Trigonal BaPt2In from first principles

The starting structure is a calculated one from the Alexandria database (agm003191537).

Our DFT code relaxed the cell in r2SCAN, with our DFT code's soft PAW datasets, plane waves to 500 eV, Gaussian smearing of 0.1 eV. A copy was also relaxed with the hybrid HSE06 (our DFT code).

Computing times, on virtual CPUs of a shared AMD EPYC server
Method | k-points | One run
r2SCAN (our DFT code) | 9×9×9 | 43 s on 1 CPU
r2SCAN+rVV10 (our DFT code) | 9×9×9 | 26 s on 1 CPU
MS1 (VASP) | 9×9×9 | not given
HSE06 (our DFT code) | 7×7×7 | 33 s on 4 CPUs
HSEsol+SOC (our DFT code) | 7×7×7 | 98 s on 12 CPUs
One run is the wall time to compute the 4-atom cell from scratch, at fixed geometry with those k-points, plus any analysis of its bands, orbitals and charges, which differs between methods.

The plasma energy is the unscreened one, from the bands' slopes on the Fermi surface, which was sampled on a fine grid of its own, and not on the k-mesh. It is not the plasmon's energy, which is shifted by transitions between bands. Among metals that have been measured, Drude fits to optical data mostly come within 10% of such values for simple and noble metals. They are up to about 40% lower for transition metals and their compounds, and lower still for strongly correlated ones. The mean over directions is a root mean square, and can be far from the value in any one direction: here the values in the basal plane and along c differ by a factor of up to 2.7. Spin-orbit coupling can matter with Pt: in tests on metals with 5d elements, it lowered the plasma energy by 5% typically and 17% at most. The resistivity is only the part that phonons cause in a perfect, ordered crystal, by the Boltzmann equation with harmonic phonons and no thermal expansion. In tests, half of 74 compounds measured 1.1 to 2 times r2SCAN's value, or 1.2 to 2.1 times PBEsol's, in part from their defects. A quarter measured more, carbides often several times as much, and a few about a third less than was computed. Spin-orbit coupling is left out, and can matter with Pt: in tests with Ta, W, Re, Ir and Pt, leaving it out put the resistivity 4 to 36% low. The mean over directions is the inverse of the mean conductivity, and is near a polycrystal's value. HSE06 tends to make a metal's bands too wide and its moments too large, so a GGA is often nearer to measurement.

The crystal is trigonal (R-3m). Its primitive cell in POSCAR format:
BaPt2In
1.0
2.3286 4.0332 0
-2.3286 4.0332 0
0 -2.6888 5.5182
In Ba Pt
1 1 2
Direct
0.5 0.5 0.5
0 0 0
0.1945 0.1945 0.5834
0.8055 0.8055 0.4166

Formation energy (eV/atom): r2SCAN gives −0.788, HSE06 gives −0.806
Volume per atom (Å³): r2SCAN gives 25.91, HSE06 gives 25.99
Resistivity from phonons at 300 K (mean over directions), in μΩ cm: r2SCAN gives 17.9
Drude plasma energy (mean over directions), in eV: r2SCAN gives 4.76

It has no band gap in r2SCAN. It has none in HSE06 or HSEsol+SOC either.

At 0 K, r2SCAN finds no imaginary vibration in a supercell of 108 atoms.